Relaxed structures: Ti2MoSi6

In Ti2MoSi6, one Mo atom in 4 was replaced by Fe or Nb. All runs used one cell of 36 atoms, in which the atoms and the lattice relaxed.

Fe substituting for Mo in Ti2MoSi6 (C222), 1 in 4, spin-polarized, relaxed in PBE (VASP):
{"group": "F222", "cell": {"a": 9.349, "b": 13.001, "c": 16.312}, "sites": [["Fe", "4b", 0, 0, 0.5], ["Mo", "4a", 0, 0, 0], ["Mo", "8i", 0.25, 0.0004, 0.25], ["Si", "8g", 0, 0, 0.1668], ["Si", "8g", 0, 0, 0.3339], ["Si", "16k", 0.1182, 0.1661, 0.2907], ["Si", "16k", 0.1189, 0.1663, 0.7901], ["Si", "16k", 0.1272, 0.1635, 0.4614], ["Si", "16k", 0.1326, 0.1666, 0.9603], ["Si", "16k", 0.2481, 0.0005, 0.5824], ["Ti", "16k", 0.1262, 0.1679, 0.6254], ["Ti", "16k", 0.1279, 0.1669, 0.1245]]}

Nb substituting for Mo in Ti2MoSi6 (C222), 1 in 4, relaxed in PBE (VASP):
{"group": "F222", "cell": {"a": 9.449, "b": 13.07, "c": 16.358}, "sites": [["Mo", "4a", 0, 0, 0], ["Mo", "8i", 0.25, 0.0002, 0.25], ["Nb", "4b", 0, 0, 0.5], ["Si", "8g", 0, 0, 0.1671], ["Si", "8g", 0, 0, 0.3319], ["Si", "16k", 0.1187, 0.1661, 0.7901], ["Si", "16k", 0.1187, 0.1665, 0.2899], ["Si", "16k", 0.131, 0.1663, 0.9599], ["Si", "16k", 0.1322, 0.168, 0.4595], ["Si", "16k", 0.2491, 0.0002, 0.0832], ["Ti", "16k", 0.1241, 0.1668, 0.1253], ["Ti", "16k", 0.1246, 0.1666, 0.6248]]}
